Crystal record: Zn3MoN4 (P21)

This crystal was built from Zn3MoN4 (Pmn21) by rearranging the Zn and Mo atoms into a pattern of space group P21.

VASP relaxed the cell in r2SCAN, with PBE PAW potentials (N, Zn, Mo_sv), a 520 eV cutoff, Gaussian smearing of 0.02 eV. That geometry also served for the hybrid HSE06@PBE (GPAW). A copy was also relaxed with PBEsol (VASP).

Computing times, on virtual CPUs of a shared AMD EPYC server
Method | k-points | One run
r2SCAN (VASP) | 4×4×5 | not given
r2SCAN (GPAW) | 4×4×5 | 25 min on 8 CPUs
PBEsol (VASP) | 4×4×5 | not given
GLLB-SC (GPAW) | 4×4×5 | 8.8 min on 2 CPUs
HSE06@PBE (GPAW) | 2×3×3 | 5.8 min on 4 CPUs
One run is the wall time to compute the 16-atom cell from scratch, at fixed geometry with those k-points, plus any analysis of its bands, orbitals and charges, which differs between methods.

data_Zn3MoN4
_symmetry_space_group_name_H-M 'P21'
_symmetry_Int_Tables_number 4
_cell_length_a 5.61
_cell_length_b 5.384
_cell_length_c 6.599
_cell_angle_alpha 90
_cell_angle_beta 91.06
_cell_angle_gamma 90
loop_
_atom_site_label
_atom_site_fract_x
_atom_site_fract_y
_atom_site_fract_z
N1 0.114 0.6221 0.1229
N2 0.4172 0.0871 0.1102
N3 0.0789 0.6134 0.6295
N4 0.4351 0.1201 0.643
Zn1 0.079 0.2556 0.6066
Zn2 0.6031 0.2409 0.3851
Zn3 0.0672 0.2421 0.1345
Mo1 0.4198 0.7275 0.1227

Property | r2SCAN | HSE06@PBE | PBEsol
Band gap (eV) | 0.60 | 1.71 | 0.39
Formation energy (eV/atom) | −0.236 | n/a | −0.154
Volume per atom (Å³) | 12.45 | n/a | 12.25
Harmonic-mean electron mass (m_e) | 1.105 | n/a | 0.908
Harmonic-mean hole mass (m_e) | 0.82 | n/a | 0.76

In r2SCAN the gap is indirect; the valence edge is mainly N p and Zn d; the conduction edge is mainly Mo d.

At 0 K, the machine-learned potential PET-OMAD-S finds no imaginary vibration in a supercell of 32 atoms. In r2SCAN another ordering, of space group Pmn21, lies 158 meV/atom lower.